Relaxed structures: Mg3ZnO4

One point defect at a time was put into Mg3ZnO4: O vacancy (next to 6 Mg); Mg vacancy; Mg-on-Zn antisite. The perfect cell has 32 atoms. Its lattice was held, and the atoms relaxed.

A neutral Mg-on-Zn antisite in Mg3ZnO4 (Pm-3m), 32-atom cell, relaxed in PBEsol (VASP):
{"group": "Im-3m", "cell": {"a": 8.456}, "sites": [["Mg", "2a", 0, 0, 0], ["Mg", "24h", 0, 0.25, 0.25], ["O", "8c", 0.25, 0.25, 0.25], ["O", "12d", 0, 0.25, 0.5], ["O", "12e", 0, 0, 0.247], ["Zn", "6b", 0, 0, 0.5]]}
